Relaxed structures from a DFT study of interstitial Au in La2O3 (P-3m1)

They can include metastable forms and reference structures, such as a clean host or a free molecule. Learned potentials proposed many of the starting structures, and made any amorphous part.

A periodic cell (AuLa24O36, charge +3), relaxed in r2SCAN:
61
Lattice="7.8705 0 -6.1266 -3.9353 6.8161 -6.1266 3.9353 6.8161 6.1266" pbc="T T T"
O 3.897 9.146 -8.471
O 1.963 5.681 -8.311
O 5.901 5.762 -8.043
La 5.901 8.199 -7.915
La 3.835 4.524 -7.658
La 1.96 7.976 -7.696
O 5.901 10.212 -6.283
O 3.85 6.955 -6.16
O 0.021 6.701 -6.07
O 2.005 10.104 -6.07
O 7.864 13.602 -6.121
O 5.782 3.598 -5.671
La 5.978 6.256 -5.51
La 7.874 2.182 -4.761
La -1.942 5.65 -4.67
La 0.088 9.05 -4.705
La 3.765 2.114 -4.648
La 1.923 5.683 -4.646
La 3.885 9.097 -4.611
La 7.956 9.156 -4.61
La 5.916 12.492 -4.618
O -1.962 7.96 -4.089
O 5.85 1.114 -4.049
O 7.755 4.615 -3.96
O 1.976 7.904 -3.956
O 5.947 7.956 -4.02
O 3.943 11.374 -4.004
O -0.021 4.506 -3.95
O 7.891 11.403 -3.91
O 3.821 4.426 -3.824
Au 5.799 4.283 -3.72
O 0.048 9.125 -2.305
O 9.817 5.644 -2.195
O 1.92 5.666 -2.201
O 3.967 9.082 -2.185
O 1.961 12.452 -2.194
O 3.859 2.209 -2.112
O -0.091 2.25 -2.09
O 5.821 5.449 -2.084
O 7.885 9.093 -2.13
La 0.05 4.501 -1.599
La 5.884 7.897 -1.582
La 0.007 11.344 -1.557
La 1.906 1.069 -1.509
La 9.789 7.844 -1.528
La 1.988 7.946 -1.536
La 3.935 11.348 -1.534
La 7.94 4.516 -1.363
La 3.74 4.487 -1.334
O 1.841 3.483 -0.058
O 7.764 6.779 -0.076
O 3.861 6.784 -0.033
O 0.143 7.032 -0.027
O 5.915 10.145 -0.017
O 1.937 10.235 0.045
La 5.867 5.629 1.483
La 1.936 5.691 1.513
La 3.889 9.056 1.475
O 3.89 4.529 2.071
O 1.963 7.925 2.215
O 5.79 7.886 2.206

A periodic cell (AuLa24O36, charge +1), relaxed in r2SCAN:
61
Lattice="7.8705 0 -6.1266 -3.9353 6.8161 -6.1266 3.9353 6.8161 6.1266" pbc="T T T"
O 5.957 5.679 -8.315
O 1.938 5.85 -8.344
O 3.965 9.107 -8.258
La 3.866 4.729 -7.724
La 5.933 7.939 -7.631
La 2.027 8.014 -7.583
O 1.994 3.716 -6.28
O 3.962 6.858 -6.202
O 6.125 3.557 -6.082
O 7.805 6.882 -6.092
O 5.971 10.162 -6.144
O -0.012 6.51 -5.952
O 2.116 10.309 -6.038
La 4.222 2.479 -5.365
La 0.059 9.049 -4.662
La 1.971 5.612 -4.619
La 5.929 5.767 -4.583
La 3.955 9.133 -4.589
La 7.849 9.108 -4.608
La 5.87 12.621 -4.611
La 7.815 2.446 -4.469
La -1.891 5.5 -4.517
O -2.015 7.9 -4.201
O 5.785 1.35 -3.951
O 4.029 4.436 -3.998
O 2.002 7.942 -4
O 0.039 4.379 -3.894
O 5.917 8.018 -3.857
O 3.937 11.394 -3.92
O 7.821 11.369 -3.928
O 7.809 4.651 -3.824
Au 2.961 1.698 -3.054
O 9.901 5.58 -2.284
O -0.007 9.03 -2.252
O 0.123 2.066 -2.156
O 1.972 5.656 -2.189
O 5.873 5.75 -2.09
O 3.91 9.109 -2.108
O 1.881 12.605 -2.108
O 7.923 9.147 -1.918
La 9.897 7.787 -1.64
La 0.037 4.428 -1.5
La 3.939 4.624 -1.513
La 1.956 7.919 -1.521
La 5.849 7.995 -1.451
La -0.023 11.281 -1.525
La 3.945 11.436 -1.492
La 7.893 4.597 -1.435
O 3.826 2.235 -1.321
La 1.68 0.939 -0.745
O 3.793 6.733 -0.07
O 8.175 6.708 -0.136
O 11.583 6.679 -0.029
O 1.663 3.521 0.144
O 1.95 10.184 0.089
O 6.021 7.988 1.34
La 1.945 5.626 1.452
La 5.904 5.602 1.527
La 3.884 9.028 1.479
O 3.969 4.478 2.109
O 1.944 7.934 2.146

A periodic cell (AuLa24O36, charge -1), relaxed in r2SCAN:
61
Lattice="7.8705 0 -6.1266 -3.9353 6.8161 -6.1266 3.9353 6.8161 6.1266" pbc="T T T"
Au 0.725 7.141 -9.201
O 5.945 5.79 -8.37
O 3.789 9.041 -8.38
La 5.923 8.018 -7.682
La 4.061 4.634 -7.623
O 2.135 5.696 -7.094
La 2.186 8.082 -7.013
O 5.91 3.844 -6.182
O 4.355 7.093 -6.059
O 6.027 10.157 -6.131
O 2.425 10.381 -5.979
O -0.252 6.615 -5.91
O 5.988 1.196 -5.259
La 6.031 12.408 -5.078
La 3.876 2.326 -4.981
La 7.862 2.397 -4.671
La -0.082 9.063 -4.693
La 1.857 5.58 -4.615
La -1.975 5.672 -4.626
La 5.864 5.745 -4.61
La 7.913 9.102 -4.567
La 4.102 9.144 -4.493
O 2.007 7.926 -4.261
O -2.045 8.039 -4.025
O -0.021 4.429 -3.904
O 3.862 4.399 -3.942
O 7.832 4.634 -3.915
O 7.725 11.415 -3.856
O 6.04 7.991 -3.794
O 4.273 11.353 -3.843
O 0.064 9.039 -2.277
O 2.074 12.365 -2.251
O 5.788 5.635 -2.201
O 1.93 5.73 -2.185
O 9.89 5.633 -2.082
O 3.906 9.077 -2.135
O 0.058 2.22 -2.039
O 7.928 9.126 -1.926
La 7.8 4.563 -1.565
La 0.131 11.302 -1.624
La 2.053 1.002 -1.467
La -0.023 4.566 -1.479
La 3.856 4.624 -1.459
La 5.88 7.888 -1.457
La 9.894 7.923 -1.512
La 1.962 7.959 -1.488
La 4.034 11.366 -1.419
O 3.978 2.391 -1.062
O 0.295 13.311 -0.15
O 7.637 6.612 -0.126
O 3.879 6.817 -0.04
O 0.035 6.93 0.014
O 1.896 10.177 0.009
O 1.711 3.644 0.133
O 5.772 9.939 0.102
La 6.087 5.618 1.524
La 1.963 5.675 1.521
La 3.985 9.012 1.578
O 3.986 4.537 2.049
O 1.964 7.95 2.194
O 5.961 7.972 2.227

A periodic cell (AuLa48O72, charge -1), relaxed in r2SCAN:
121
Lattice="-11.8058 -6.8161 0 0 -13.6322 0 -7.8705 0 12.2532" pbc="T T T"
O -9.85 -17.072 0.004
O -3.97 -13.651 0.038
O -5.913 -10.196 0.025
O -4.084 -6.761 0.026
O -1.913 -10.285 0.065
O -9.502 -10.029 0.084
O -2.373 -3.309 0.091
O -11.843 -13.975 0.176
La -11.804 -18.217 1.534
La -9.891 -14.768 1.456
La -5.929 -14.702 1.489
La -11.786 -11.368 1.476
La -3.914 -11.371 1.514
La -7.852 -11.283 1.518
La -9.798 -7.98 1.525
La -5.87 -7.95 1.505
La -7.903 -4.555 1.528
La -2.057 -1.169 1.488
La -1.891 -8.056 1.57
La -4.03 -4.473 1.592
O -1.999 -5.692 2.031
O -7.874 -15.909 2.103
O -9.834 -12.45 2.097
O -11.827 -9.1 2.071
O -5.894 -12.456 2.168
O -1.959 -12.522 2.183
O -3.904 -9.119 2.156
O -9.825 -5.698 2.164
O -5.973 -5.677 2.228
O -4.057 -2.233 2.239
O -11.772 -16.008 2.274
O -7.822 -9.031 2.259
O -9.866 -14.672 3.849
O -5.942 -14.683 3.92
O -13.845 -8.001 3.872
O -5.801 -7.983 3.9
O -13.731 -14.766 3.968
O -11.832 -11.389 3.96
O -7.884 -11.36 3.993
O -3.92 -11.367 3.96
O -9.864 -7.997 3.998
O -3.926 -4.531 3.996
O -11.792 -18.224 4.082
O -7.892 -4.522 4.114
La -7.916 -15.789 4.52
La -13.785 -19.383 4.619
La -13.779 -12.505 4.6
La -9.86 -12.466 4.598
La -5.893 -12.455 4.622
La -11.887 -9.099 4.593
La -7.807 -9.059 4.647
La -3.898 -9.104 4.631
La -5.874 -5.764 4.605
La -4.008 -2.232 4.633
La -11.746 -15.897 4.66
La -9.851 -5.759 4.651
O -12.116 -7.076 6.035
O -7.58 -6.958 5.954
O -9.751 -16.627 6.057
O -15.687 -13.659 6.088
O -11.784 -13.617 6.135
O -3.971 -13.641 6.098
O -13.761 -10.235 6.127
O -5.874 -10.214 6.102
O -5.917 -3.246 6.092
O -13.778 -17.03 6.169
O -7.901 -13.675 6.161
O -9.894 -10.213 6.193
O -9.932 -5.653 7.071
La -7.819 -4.378 7.13
La -15.762 -18.15 7.632
La -13.787 -14.768 7.635
La -11.795 -11.374 7.642
La -7.89 -11.358 7.636
La -15.681 -11.313 7.617
La -13.795 -7.954 7.627
La -9.923 -8.023 7.6
La -11.865 -4.521 7.574
La -9.82 -14.767 7.663
La -5.933 -7.884 7.661
La -5.935 -1.129 7.659
O -5.805 -5.54 8.174
O -15.757 -15.887 8.296
O -11.816 -15.914 8.281
O -13.759 -12.509 8.301
O -9.833 -12.486 8.329
O -5.916 -12.481 8.283
O -15.78 -9.059 8.281
O -11.845 -9.12 8.331
O -7.91 -9.122 8.26
O -13.792 -5.658 8.279
O -7.866 -2.438 8.402
Au -8.231 -6.211 9.185
O -11.67 -4.654 9.986
O -15.757 -18.16 10.065
O -13.792 -14.774 10.089
O -9.846 -14.774 10.122
O -17.663 -14.745 10.123
O -11.805 -11.383 10.117
O -15.703 -11.329 10.065
O -7.88 -11.345 10.074
O -17.741 -7.92 10.079
O -13.785 -7.922 10.08
O -10.005 -7.979 10.208
La -17.727 -19.281 10.746
La -15.751 -15.905 10.743
La -11.821 -15.949 10.725
La -13.775 -12.506 10.738
La -15.75 -9.046 10.748
La -7.917 -9.044 10.727
La -13.784 -5.668 10.722
La -9.823 -12.492 10.767
La -17.626 -12.449 10.765
La -11.88 -9.112 10.765
La -7.871 -2.209 10.817
La -10.015 -5.685 11.257
O -7.86 -4.459 11.306
O -15.746 -13.565 12.206
O -7.875 -13.618 12.21
O -15.735 -6.775 12.244
O -13.748 -3.473 12.209

A periodic cell (AuLa48O72, charge -1), relaxed in r2SCAN:
121
Lattice="-11.8058 -6.8161 0 0 -13.6322 0 -7.8705 0 12.2532" pbc="T T T"
O -11.758 -13.655 0.017
O -7.927 -13.714 0.045
O -5.817 -10.251 -0.001
O -9.864 -10.247 0.007
O -11.787 -6.864 0.002
O -1.944 -3.427 0.035
O -2.003 -10.191 0.05
O -5.829 -5.63 0.889
La -5.818 -8.037 1.118
La -7.941 -4.433 1.095
La -3.875 -4.527 1.437
La -11.812 -18.165 1.514
La -9.837 -14.779 1.537
La -5.95 -14.787 1.521
La -11.782 -11.354 1.506
La -7.876 -11.375 1.515
La -3.938 -11.343 1.542
La -1.97 -7.966 1.534
La -9.806 -7.931 1.531
La -1.94 -1.143 1.495
O -5.902 -12.488 2.146
O -1.974 -12.499 2.145
O -7.759 -9.141 2.123
O -1.952 -5.666 2.149
O -9.832 -5.565 2.145
O -3.932 -2.273 2.104
O -11.793 -15.915 2.183
O -9.829 -12.504 2.192
O -11.797 -9.091 2.165
O -7.89 -16.078 2.282
O -4.069 -9.018 2.276
Au -7.291 -6.465 3.052
O -4.072 -4.619 3.83
O -11.813 -18.197 3.938
O -7.868 -11.355 3.947
O -13.752 -7.949 3.912
O -13.778 -14.754 3.979
O -9.838 -14.757 3.981
O -5.907 -14.778 3.951
O -3.919 -11.368 3.954
O -11.781 -11.348 3.954
O -9.87 -7.979 3.96
La -13.755 -19.332 4.619
La -11.811 -15.922 4.632
La -13.777 -12.464 4.588
La -9.828 -12.48 4.623
La -5.897 -12.503 4.62
La -11.813 -9.086 4.614
La -7.869 -9.072 4.629
La -9.838 -5.693 4.649
La -3.917 -2.277 4.582
La -7.871 -15.831 4.685
La -3.858 -9.133 4.695
O -5.791 -7.989 5.045
O -7.851 -4.438 5.079
La -5.711 -5.563 5.18
O -13.762 -17.048 6.084
O -7.857 -13.649 6.102
O -13.813 -10.2 6.085
O -9.813 -10.247 6.116
O -15.721 -6.848 6.117
O -11.826 -6.82 6.087
O -11.822 -13.605 6.159
O -15.403 -13.328 6.205
O -5.925 -10.569 6.246
O -5.481 -3.247 6.193
O -10.177 -16.947 6.254
O -8.137 -6.982 6.364
La -15.804 -18.204 7.647
La -9.903 -14.811 7.645
La -13.773 -14.656 7.618
La -11.749 -11.369 7.631
La -7.844 -11.437 7.636
La -9.836 -7.981 7.626
La -6.005 -8.023 7.57
La -8.014 -4.622 7.596
La -5.884 -1.212 7.615
La -15.624 -11.287 7.733
La -13.772 -7.928 7.651
La -11.858 -4.487 7.664
O -5.907 -5.667 8.063
O -15.756 -15.885 8.176
O -7.918 -2.342 8.192
O -9.835 -12.54 8.309
O -7.854 -9.197 8.31
O -11.859 -9.106 8.288
O -13.813 -5.687 8.277
O -9.95 -5.673 8.349
O -11.882 -15.872 8.384
O -5.893 -12.593 8.355
O -13.676 -12.406 8.391
O -15.671 -9.019 8.42
O -17.755 -14.727 10.028
O -13.816 -14.659 10.01
O -17.801 -8.07 10.011
O -9.763 -7.982 10.019
O -9.849 -14.8 10.101
O -15.753 -11.391 10.149
O -11.729 -11.368 10.09
O -7.889 -11.396 10.125
O -7.881 -4.603 10.083
O -15.795 -18.146 10.168
O -11.849 -4.521 10.208
O -13.751 -7.935 10.266
La -15.744 -15.8 10.642
La -17.765 -19.437 10.718
La -17.736 -12.513 10.716
La -11.714 -9.098 10.702
La -7.848 -9.114 10.739
La -13.81 -5.651 10.728
La -7.919 -2.342 10.721
La -11.89 -15.844 10.77
La -13.709 -12.451 10.782
La -9.832 -12.537 10.763
La -15.813 -9.08 10.767
La -9.861 -5.734 10.76
O -13.926 -16.636 12.144
O -16.054 -6.976 12.105
O -11.829 -13.609 12.218
O -11.483 -7.071 12.202
O -17.718 -16.955 12.251

A periodic cell (AuLa24O36, charge +1), relaxed in r2SCAN:
61
Lattice="7.8705 0 -6.1266 -3.9353 6.8161 -6.1266 3.9353 6.8161 6.1266" pbc="T T T"
Au 0.502 6.819 -9.136
O 3.768 9.033 -8.376
O 5.938 5.778 -8.309
La 4.021 4.593 -7.634
La 5.9 8.035 -7.616
O 2.056 5.709 -7.153
La 2.182 8.061 -7.034
O 5.88 3.755 -6.221
O 5.871 10.165 -6.069
O 4.262 7.172 -5.993
O -0.244 6.953 -5.918
La 6.099 12.426 -5.156
O 5.927 1.148 -5.035
La 3.848 2.316 -4.8
La 7.87 2.321 -4.65
La 5.908 5.751 -4.66
La 1.951 5.669 -4.596
La -1.957 5.754 -4.568
La -0.052 9.078 -4.572
La 7.927 9.1 -4.561
La 4.115 9.206 -4.457
O 2.056 7.983 -4.114
O 3.882 4.497 -4.006
O 7.917 4.573 -4
O 0.026 4.532 -3.947
O -2.034 8.054 -3.894
O 7.777 11.432 -3.91
O 5.996 8.015 -3.842
O 4.342 11.668 -3.689
O 4.26 1.974 -2.334
O 5.814 5.616 -2.28
O 2.009 5.686 -2.153
O 0.068 9.053 -2.184
O 2.05 12.377 -2.172
O -0.001 2.298 -2.052
O 3.929 9.124 -2.129
O 7.905 9.125 -2.061
O 9.875 5.68 -1.948
La 3.926 4.487 -1.554
La 7.783 4.562 -1.595
La 0.138 11.321 -1.557
La -0.014 4.603 -1.471
La 1.992 7.933 -1.491
La 5.892 7.874 -1.465
La 9.849 8.009 -1.459
La 1.971 1.081 -1.442
La 3.957 11.257 -1.215
O 2.125 3.356 -0.067
O 7.571 6.607 -0.132
O 0.309 13.468 -0.07
O 3.951 6.687 -0.004
O 0.072 6.882 0.028
O 1.989 10.173 0.03
O 6.027 3.531 0.053
O 5.809 9.914 0.115
La 2.003 5.707 1.526
La 5.919 5.662 1.505
La 3.962 9.054 1.598
O 3.93 4.56 2.203
O 1.974 7.922 2.228
O 5.87 7.924 2.244

A periodic cell (AuLa24O36, atomic moments summing to 0.8 μB), relaxed in r2SCAN:
61
Lattice="7.8705 0 -6.1266 -3.9353 6.8161 -6.1266 3.9353 6.8161 6.1266" pbc="T T T"
Au 0.783 7.11 -9.27
O 3.799 9.048 -8.384
O 5.944 5.772 -8.335
La 5.925 8.024 -7.676
La 4.049 4.631 -7.635
O 2.084 5.739 -7.27
La 2.192 8.097 -7.021
O 5.904 3.747 -6.168
O 4.332 7.085 -6.062
O 6.03 10.109 -6.111
O 2.413 10.398 -5.98
O -0.247 6.635 -5.9
La 6.091 12.312 -5.138
O 5.906 1.116 -4.971
La 3.834 2.389 -4.989
La 7.874 2.386 -4.654
La -0.084 9.082 -4.706
La 1.841 5.61 -4.633
La -1.977 5.673 -4.602
La 5.867 5.741 -4.626
La 7.933 9.073 -4.563
La 4.104 9.154 -4.504
O 2.002 7.946 -4.286
O 3.848 4.449 -3.975
O -2.033 8.038 -4.016
O -0.021 4.433 -3.894
O 7.846 4.622 -3.939
O 7.755 11.381 -3.863
O 6.034 7.983 -3.806
O 4.281 11.428 -3.834
O 0.063 9.043 -2.307
O 5.779 5.632 -2.226
O 1.923 5.732 -2.208
O 3.901 9.079 -2.162
O 2.077 12.402 -2.238
O 0.038 2.22 -2.021
O 9.901 5.632 -2.029
O 7.92 9.116 -1.903
La 7.785 4.574 -1.579
La 0.154 11.289 -1.629
La 2.039 1.029 -1.453
La -0.017 4.561 -1.466
La 3.848 4.628 -1.483
La 5.866 7.881 -1.467
La 1.954 7.963 -1.492
La 9.882 7.926 -1.448
La 4.011 11.33 -1.4
O 4.015 2.352 -1.253
O 7.623 6.621 -0.156
O 0.266 13.345 -0.114
O 3.883 6.83 -0.021
O 0.062 6.946 0.029
O 1.916 10.157 0
O 1.776 3.615 0.132
O 5.749 9.987 0.113
La 6.069 5.635 1.511
La 1.973 5.686 1.532
La 3.974 9.009 1.601
O 3.987 4.545 2.071
O 6.009 8.001 2.245
O 1.973 7.938 2.283

A periodic cell (AuLa48O72, charge +3), relaxed in r2SCAN:
121
Lattice="-11.8058 -6.8161 0 0 -13.6322 0 -7.8705 0 12.2532" pbc="T T T"
O -7.835 -13.7 0.001
O -2.025 -10.175 0.01
O -10.182 -16.963 0.081
O -5.55 -3.317 0.061
O -7.884 -7.04 0.293
La -9.862 -14.808 1.51
La -5.864 -14.817 1.479
La -11.797 -11.381 1.496
La -3.915 -11.334 1.515
La -5.99 -7.967 1.543
La -1.972 -7.931 1.518
La -7.879 -4.617 1.486
La -1.913 -1.137 1.509
La -11.846 -18.084 1.596
La -7.865 -11.444 1.554
La -9.777 -7.975 1.564
La -3.887 -4.489 1.601
O -7.868 -15.972 2.089
O -9.841 -12.519 2.141
O -5.852 -12.504 2.146
O -9.878 -5.661 2.14
O -5.869 -5.652 2.132
O -1.996 -12.49 2.175
O -11.78 -9.128 2.171
O -3.946 -9.078 2.174
O -1.945 -5.67 2.181
O -3.853 -2.24 2.231
O -11.847 -15.848 2.268
O -7.884 -9.214 2.258
O -5.917 -14.818 3.929
O -11.778 -11.392 3.941
O -7.886 -4.594 3.949
O -11.803 -18.157 4.002
O -9.798 -14.784 3.982
O -13.781 -14.744 3.986
O -7.864 -11.445 3.976
O -13.707 -7.963 3.972
O -9.828 -7.942 4.022
O -5.951 -7.939 3.976
O -3.922 -4.548 4.027
O -3.927 -11.312 4.094
La -7.872 -15.978 4.549
La -3.95 -8.976 4.54
La -13.746 -19.343 4.58
La -5.899 -12.558 4.56
La -9.849 -12.52 4.627
La -11.769 -9.149 4.583
La -9.835 -5.674 4.637
La -5.919 -5.681 4.631
La -3.903 -2.259 4.598
La -11.795 -15.871 4.672
La -13.735 -12.496 4.651
La -7.884 -9.143 4.662
O -3.924 -0.059 6.037
O -11.776 -13.636 6.112
O -13.662 -10.198 6.116
O -3.953 -6.869 6.142
O -5.995 -3.396 6.119
O -13.704 -17.052 6.212
O -7.708 -13.621 6.243
O -9.809 -10.272 6.151
O -5.971 -10.253 6.19
O -11.931 -6.763 6.238
O -7.877 -6.81 6.182
O -9.836 -3.447 6.18
La -15.739 -17.986 7.155
La -13.743 -8.075 7.446
La -5.917 -1.276 7.447
La -9.78 -14.784 7.649
La -15.731 -11.453 7.633
La -11.769 -11.368 7.65
La -9.849 -7.952 7.648
La -7.882 -4.566 7.645
La -13.743 -14.794 7.66
La -7.834 -11.38 7.666
La -5.93 -7.964 7.654
La -11.815 -4.549 7.658
O -15.725 -9.223 8.165
O -15.739 -16.002 8.322
O -11.751 -15.909 8.28
O -13.727 -12.524 8.286
O -9.804 -12.504 8.287
O -11.869 -9.065 8.348
O -7.903 -9.109 8.291
O -9.857 -5.685 8.305
O -5.917 -5.706 8.306
O -7.782 -2.266 8.367
O -5.493 -12.438 8.499
O -14.173 -5.618 8.496
Au -15.734 -6.677 9.267
O -17.357 -7.745 9.984
O -14.106 -7.739 9.991
O -11.809 -4.549 10.042
O -17.72 -14.796 10.079
O -13.753 -14.795 10.067
O -9.764 -14.76 10.061
O -15.727 -11.481 10.082
O -7.852 -11.382 10.052
O -11.787 -11.332 10.095
O -9.889 -7.946 10.071
O -7.869 -4.544 10.097
La -11.737 -15.881 10.747
La -17.734 -12.542 10.736
La -13.726 -12.544 10.74
La -9.846 -12.505 10.737
La -11.829 -9.059 10.747
La -9.823 -5.679 10.738
La -15.734 -15.848 10.766
La -7.918 -9.075 10.753
La -7.84 -2.276 10.761
La -15.738 -9.319 10.859
La -17.85 -19.172 11.071
O -15.742 -18.131 11.082
La -13.619 -5.513 11.061
O -17.674 -10.181 12.15
O -11.76 -13.636 12.199
O -13.787 -10.16 12.175
O -19.635 -6.856 12.199
O -11.844 -6.833 12.18
O -7.906 -6.837 12.232
O -9.744 -3.35 12.207

A periodic cell (AuLa48O72, charge +1), relaxed in r2SCAN:
121
Lattice="-11.8058 -6.8161 0 0 -13.6322 0 -7.8705 0 12.2532" pbc="T T T"
O -5.766 -16.923 0.002
O -11.802 -13.658 0.012
O -9.805 -10.224 0.024
O -1.95 -10.247 0.026
O -0.202 -0.139 0
O -10.119 -16.948 0.141
O -7.956 -7.151 0.142
La -5.98 -7.946 1.445
La -7.873 -4.518 1.449
La -9.869 -14.784 1.497
La -5.88 -14.771 1.509
La -11.786 -11.393 1.508
La -7.838 -11.407 1.535
La -3.941 -11.349 1.524
La -1.975 -7.895 1.466
La -3.945 -4.505 1.489
La -1.949 -1.192 1.489
La -11.91 -18.036 1.603
La -9.775 -8.134 1.641
O -9.904 -5.731 1.958
O -7.864 -15.922 2.116
O -3.953 -9.065 2.101
O -5.941 -5.63 2.068
O -1.975 -5.643 2.137
O -11.875 -15.827 2.236
O -9.811 -12.499 2.174
O -5.853 -12.491 2.223
O -2.011 -12.519 2.176
O -11.79 -9.16 2.201
O -3.937 -2.256 2.192
O -7.834 -9.205 2.284
O -5.946 -7.848 3.845
O -9.834 -14.786 3.93
O -13.791 -14.691 3.909
O -13.704 -8.027 3.883
O -7.923 -4.563 3.89
O -3.964 -4.55 3.94
O -11.776 -18.151 3.953
O -5.915 -14.77 3.987
O -11.791 -11.394 3.974
O -7.83 -11.418 4.046
O -9.82 -7.972 4.014
O -3.887 -11.305 4.155
La -13.688 -19.45 4.527
La -3.992 -8.903 4.47
La -7.897 -15.917 4.603
La -11.828 -15.844 4.631
La -13.788 -12.458 4.606
La -9.824 -12.533 4.629
La -11.798 -9.141 4.647
La -9.841 -5.692 4.596
La -5.937 -5.64 4.58
La -3.903 -2.264 4.618
La -5.904 -12.548 4.66
La -7.807 -9.104 4.679
O -5.829 -9.918 6.008
O -15.48 -6.921 5.953
O -13.602 -16.881 6.109
O -7.974 -13.747 6.119
O -11.812 -13.65 6.128
O -13.778 -10.21 6.097
O -11.83 -6.795 6.092
O -7.849 -6.803 6.131
O -3.966 -6.826 6.102
O -9.82 -3.446 6.139
O -5.941 -3.399 6.15
O -9.802 -10.263 6.184
La -15.481 -17.959 6.876
O -5.797 -12.463 7.495
La -9.832 -14.78 7.631
La -13.733 -14.726 7.634
La -15.759 -11.345 7.633
La -11.816 -11.333 7.63
La -9.822 -7.972 7.645
La -5.851 -7.985 7.639
La -13.809 -7.878 7.626
La -7.862 -4.59 7.632
La -11.76 -4.519 7.624
La -5.958 -1.213 7.629
La -7.928 -11.374 7.658
O -13.848 -5.527 8.237
O -15.653 -16.03 8.267
O -11.798 -15.895 8.302
O -13.785 -12.454 8.281
O -9.857 -12.488 8.302
O -15.781 -9.058 8.282
O -11.826 -9.054 8.274
O -7.852 -9.14 8.3
O -9.832 -5.714 8.301
O -5.882 -5.699 8.305
O -7.876 -2.316 8.318
Au -16.673 -18.798 9.206
O -17.67 -14.801 10.086
O -9.849 -14.772 10.054
O -13.779 -14.729 10.052
O -7.8 -11.509 10.126
O -15.761 -11.339 10.069
O -11.819 -11.324 10.065
O -9.825 -7.987 10.094
O -13.796 -7.904 10.071
O -17.81 -7.826 10.113
O -7.858 -4.585 10.092
O -11.779 -4.545 10.055
La -11.813 -15.888 10.736
La -15.694 -15.842 10.736
La -17.689 -12.513 10.738
La -13.787 -12.455 10.739
La -9.895 -12.52 10.74
La -7.841 -9.156 10.747
La -15.802 -9.05 10.733
La -11.828 -9.067 10.725
La -13.684 -5.672 10.723
La -9.825 -5.705 10.736
La -7.92 -2.311 10.735
O -15.809 -18.241 10.931
La -18.012 -19.502 11.493
O -15.712 -13.652 12.215
O -11.823 -13.597 12.224
O -13.799 -10.233 12.246
O -11.834 -6.77 12.172
O -9.836 -3.38 12.235

A periodic cell (AuLa48O72, atomic moments summing to 0.8 μB), relaxed in r2SCAN:
121
Lattice="-11.8058 -6.8161 0 0 -13.6322 0 -7.8705 0 12.2532" pbc="T T T"
O -7.895 -13.641 0.004
O -9.738 -10.191 0.003
O -5.937 -10.223 0.016
O -3.9 -6.843 0.015
O -4.27 -13.536 0.093
O -11.444 -6.693 0.061
O -1.96 -3.733 0.167
La -11.779 -18.218 1.461
La -9.828 -14.766 1.527
La -11.869 -11.429 1.53
La -3.993 -11.396 1.507
La -7.873 -11.301 1.491
La -5.873 -7.955 1.501
La -1.978 -8.001 1.5
La -3.881 -4.6 1.496
La -7.853 -4.512 1.533
La -2.043 -1.167 1.459
La -5.949 -14.72 1.552
La -9.761 -7.853 1.607
O -2 -12.549 2.047
O -11.799 -9.062 1.994
O -11.777 -15.919 2.131
O -9.827 -12.505 2.149
O -5.913 -5.684 2.144
O -3.978 -2.281 2.125
O -7.909 -15.898 2.201
O -3.939 -9.115 2.163
O -7.829 -9.03 2.195
O -1.949 -5.792 2.234
O -5.966 -12.472 2.252
O -9.777 -5.612 2.265
O -11.886 -18.249 3.843
O -11.839 -11.309 3.92
O -7.885 -11.256 3.894
O -13.779 -7.984 3.932
O -3.869 -4.569 3.889
O -13.788 -14.827 3.959
O -3.931 -11.38 3.963
O -9.849 -7.956 4.012
O -5.865 -7.954 3.956
O -7.836 -4.528 4.05
O -5.925 -14.768 4.055
O -9.849 -14.747 4.112
La -11.845 -16.015 4.547
La -9.815 -12.379 4.537
La -13.797 -19.359 4.585
La -13.757 -12.544 4.63
La -5.957 -12.447 4.644
La -11.833 -9.072 4.596
La -3.935 -9.11 4.618
La -7.833 -9.045 4.636
La -5.833 -5.673 4.6
La -3.937 -2.324 4.606
La -7.862 -15.929 4.67
La -9.882 -5.639 4.653
O -10.151 -17.188 5.958
O -7.963 -13.274 6.046
O -13.733 -17.073 6.136
O -15.7 -13.638 6.12
O -11.85 -13.543 6.125
O -13.746 -10.218 6.142
O -5.928 -10.212 6.108
O -11.856 -6.816 6.111
O -5.624 -3.59 6.051
O -9.865 -10.277 6.164
O -15.722 -6.831 6.162
O -7.817 -6.808 6.161
La -9.909 -14.598 7.129
O -7.85 -2.257 7.225
La -7.793 -4.639 7.53
La -15.724 -18.191 7.625
La -13.779 -14.756 7.641
La -15.717 -11.355 7.629
La -9.843 -7.969 7.633
La -5.896 -7.97 7.639
La -13.764 -7.944 7.637
La -11.809 -4.522 7.642
La -5.856 -1.123 7.58
La -11.812 -11.359 7.66
La -7.898 -11.37 7.655
O -15.739 -15.916 8.271
O -11.76 -15.778 8.308
O -13.759 -12.502 8.303
O -5.9 -12.506 8.263
O -15.737 -9.068 8.305
O -11.802 -9.088 8.31
O -7.875 -9.08 8.3
O -13.772 -5.686 8.309
O -9.81 -5.724 8.251
O -5.882 -5.702 8.307
O -9.857 -12.65 8.38
Au -9.519 -2.88 9.194
O -17.833 -8.032 9.994
O -15.728 -18.178 10.051
O -17.714 -14.768 10.08
O -13.808 -14.777 10.061
O -11.803 -11.357 10.097
O -7.883 -11.357 10.099
O -15.751 -11.344 10.089
O -13.772 -7.953 10.101
O -9.836 -7.954 10.082
O -11.856 -4.545 10.121
O -7.783 -4.429 10.075
La -17.694 -19.323 10.717
La -15.762 -15.921 10.741
La -17.696 -12.495 10.74
La -15.746 -9.084 10.72
La -11.8 -9.083 10.745
La -7.87 -9.078 10.743
La -13.789 -5.679 10.745
La -9.821 -5.662 10.731
La -11.929 -15.896 10.849
La -13.794 -12.499 10.755
La -9.848 -12.449 10.792
O -9.844 -14.733 11.159
La -7.686 -2.209 11.256
O -17.673 -17.046 12.24
O -13.812 -17.005 12.216
O -9.838 -10.232 12.217
O -15.791 -6.82 12.224
O -7.873 -6.785 12.222
